Cubic MnGa2O4 from first principles

This crystal was built from MnAl2O4 (Fd-3m) by replacing Al by Ga.

Method
Structure relaxed by PBEsol in our DFT code. Also run on that structure: the hybrid HSE06 (our DFT code).

Computing times, on virtual CPUs of a shared Intel Xeon (Granite Rapids) server
Method | k-points | One run
PBEsol (our DFT code) | 7×7×7 | 1.9 min on 2 CPUs
r2SCAN (VASP) | 7×7×7 | not given
HSE06 (our DFT code) | 4×4×4 | 2 min on 4 CPUs
One run is the wall time to compute the 14-atom cell from scratch, at fixed geometry with those k-points, plus any analysis of its bands, orbitals and charges, which differs between methods.

The formation energy's elemental references include antiferromagnetic fcc Mn. Bulk MnGa2O4 was computed with one antiparallel order, which can lower its symmetry. At its relaxed geometry under PBEsol, the parallel order ends about 55 meV per magnetic atom higher, and no other order was tried.

Structure
The crystal is cubic (Fd-3m). Its primitive cell in POSCAR format:
MnGa2O4
1.0
0 4.2123 4.2123
4.2123 0 4.2123
4.2123 4.2123 0
O Ga Mn
8 4 2
Direct
0.3879 0.3879 0.3879
0.8621 0.4138 0.8621
0.8362 0.3879 0.3879
0.3879 0.3879 0.8362
0.8621 0.8621 0.8621
0.3879 0.8362 0.3879
0.8621 0.8621 0.4138
0.4138 0.8621 0.8621
0.625 0.625 0.125
0.125 0.625 0.625
0.625 0.625 0.625
0.625 0.125 0.625
0.25 0.25 0.25
0 0 0

Properties
Property | PBEsol | HSE06
Band gap (eV) | 0.91 | 3.13
Formation energy (eV/atom) | −1.786 | n/a
Volume per atom (Å³) | 10.68 | n/a
Bulk modulus (GPa) | 180 | n/a

In PBEsol the gap is nearly direct; the valence edge is mainly Mn d and O p; the conduction edge is mainly O s and Ga s.

Experiment
The measured lattice constant a is 8.451 Å (quoted by Bulavchenko et al., 2018; the middle of 3 reports), while PBEsol gives 8.425 Å. The measured volume per atom is 10.78 Å³ (quoted by Bulavchenko et al., 2018; the middle of 3 reports), while PBEsol gives 10.68 Å³.

Stability
At 0 K, PBEsol finds no imaginary vibration at the zone centre.